Relaxed structures: Nb2C

The outermost plane of Nb on both faces of a (10-10) film of Nb2C was replaced by V, Mo or Ta. The film has 9 atoms in its cell. They relaxed, at the in-plane lattice that an earlier step gave it.

A (10-10) film of Nb2C, about 8 Å thick, relaxed in PBEsol (GPAW):
9
Lattice="3.1083 0 0 0 4.9439 0 0 0 20.1793" pbc="T T F"
Nb 0 1.37 6.76
C 1.554 0.094 7.315
Nb 0 3.824 8.209
Nb 1.554 1.284 9.26
C 0 0 10.09
Nb 1.554 3.66 10.92
Nb 0 1.12 11.97
C 1.554 4.85 12.864
Nb 0 3.574 13.419

A (10-10) film of Nb2C, about 8 Å thick, with V for the outermost Nb, spin-polarized, relaxed in PBEsol (GPAW):
9
Lattice="3.1083 0 0 0 4.9439 0 0 0 19.6729" pbc="T T F"
V 0 1.324 6.691
C 1.554 0.124 7.084
Nb 0 3.829 7.977
Nb 1.554 1.292 9.006
C 0 0 9.836
Nb 1.554 3.651 10.667
Nb 0 1.115 11.695
C 1.554 4.82 12.589
V 0 3.62 12.982

A (10-10) film of Nb2C, about 8 Å thick, with Mo for the outermost Nb, relaxed in PBEsol (GPAW):
9
Lattice="3.1083 0 0 0 4.9439 0 0 0 19.6729" pbc="T T F"
Mo 0 1.399 6.663
C 1.554 0.154 7.069
Nb 0 3.817 7.951
Nb 1.554 1.299 9.032
C 0 0 9.836
Nb 1.554 3.645 10.641
Nb 0 1.127 11.722
C 1.554 4.79 12.604
Mo 0 3.545 13.01

A (10-10) film of Nb2C, about 8 Å thick, with Ta for the outermost Nb, relaxed in PBEsol (GPAW):
9
Lattice="3.1083 0 0 0 4.9439 0 0 0 19.6729" pbc="T T F"
Ta 0 1.391 6.509
C 1.554 0.108 7.053
Nb 0 3.83 7.94
Nb 1.554 1.279 9.009
C 0 0 9.836
Nb 1.554 3.665 10.664
Nb 0 1.114 11.732
C 1.554 4.836 12.62
Ta 0 3.552 13.163
